Relaxed structures: Bi2Te2Se

Sheets with different numbers of (0001) layers were taken from layered Bi2Te2Se, stacked as in the bulk. Indices refer to the conventional cell of the ordered crystal (R-3m). Each sheet stands free in vacuum, and its atoms and in-plane lattice relaxed.

Bi2Te2Se (R-3m), relaxed in PBE+D3(BJ) (GPAW):
{"group": "R-3m", "cell": {"a": 4.289, "c": 29.694}, "sites": [["Bi", "6c", 0, 0, 0.395], ["Se", "3a", 0, 0, 0], ["Te", "6c", 0, 0, 0.2119]]}
